Relaxed structures: ScHf3Te8

Sheets with different numbers of (001) layers were taken from layered ScHf3Te8, stacked as in the bulk. Indices refer to the conventional cell of the ordered crystal (C2/m). On the hexagonal axes of the simpler crystal in which Sc and Hf aren't told apart, (001) is of the type {0001}. Each sheet stands free in vacuum, and its atoms and in-plane lattice relaxed.

A sheet of ScHf3Te8 (C2/m), 1 layer, relaxed in rVV10 (our DFT code):
12
Lattice="7.9877 -0.0012 0 -3.9928 6.9181 0 0 0 16.5571" pbc="T T F"
Te 2.012 1.161 6.488
Te 5.976 1.161 6.488
Te 0.001 4.612 6.479
Te 3.995 4.594 6.488
Sc 0 0 8.279
Hf 3.994 -0.001 8.279
Hf -1.996 3.459 8.279
Hf 1.997 3.458 8.279
Te 0 2.323 10.069
Te 3.994 2.305 10.078
Te -1.981 5.756 10.069
Te 1.983 5.756 10.069

A sheet of ScHf3Te8 (C2/m), 1 layer, relaxed in r2SCAN+D3(BJ) (VASP):
12
Lattice="7.9121 -0.0012 0 -3.9551 6.8527 0 0 0 16.5571" pbc="T T F"
Te 2.001 1.155 6.516
Te 5.911 1.154 6.516
Te 3.957 4.541 6.516
Te 0.001 4.568 6.512
Sc 0 0 8.279
Hf 3.956 -0.001 8.279
Hf -1.978 3.426 8.279
Hf 1.979 3.426 8.279
Te 0 2.311 10.041
Te 3.956 2.283 10.045
Te -1.954 5.697 10.041
Te 1.956 5.697 10.041

A sheet of ScHf3Te8 (C2/m), 2 layers, relaxed in rVV10 (our DFT code):
24
Lattice="7.9962 -0.0012 0 -3.9971 6.9254 0 0 0 23.4425" pbc="T T F"
Te 2.005 1.167 6.44
Te 5.974 1.167 6.44
Te -0.008 4.622 6.43
Te 3.99 4.604 6.44
Hf 3.989 0.005 8.225
Sc 7.987 0.004 8.225
Hf 1.991 3.467 8.225
Hf 5.988 3.467 8.225
Te -0.009 2.331 10.014
Te 3.989 2.313 10.024
Te -1.992 5.767 10.014
Te 1.975 5.767 10.014
Te 7.977 0.01 13.418
Te -2.003 3.483 13.429
Te 1.965 3.482 13.429
Te -0.019 6.918 13.429
Hf -0.019 2.319 15.217
Sc 3.979 2.319 15.217
Hf -2.018 5.782 15.217
Hf 1.98 5.782 15.217
Te 1.965 1.157 17.002
Te 5.992 1.156 17.002
Te -0.019 4.628 17.013
Te 3.979 4.644 17.002

A sheet of ScHf3Te8 (C2/m), 2 layers, relaxed in r2SCAN+D3(BJ) (VASP):
24
Lattice="7.9077 -0.0012 0 -3.9529 6.8489 0 0 0 23.4425" pbc="T T F"
Te 1.989 1.16 6.455
Te 5.898 1.16 6.455
Te 3.944 4.545 6.455
Te -0.01 4.572 6.45
Hf 3.943 0.005 8.217
Sc 7.897 0.005 8.216
Hf 1.967 3.43 8.217
Hf 5.921 3.429 8.217
Te -0.01 2.315 9.978
Te 3.944 2.288 9.982
Te -1.964 5.7 9.978
Te 1.945 5.7 9.978
Te 7.89 0.009 13.46
Te -1.971 3.448 13.465
Te 1.937 3.447 13.465
Te -0.017 6.832 13.465
Hf -0.018 2.293 15.226
Sc 3.936 2.293 15.226
Hf -1.994 5.717 15.226
Hf 1.96 5.717 15.226
Te 1.936 1.138 16.988
Te 5.936 1.138 16.988
Te -0.017 4.576 16.992
Te 3.937 4.602 16.988
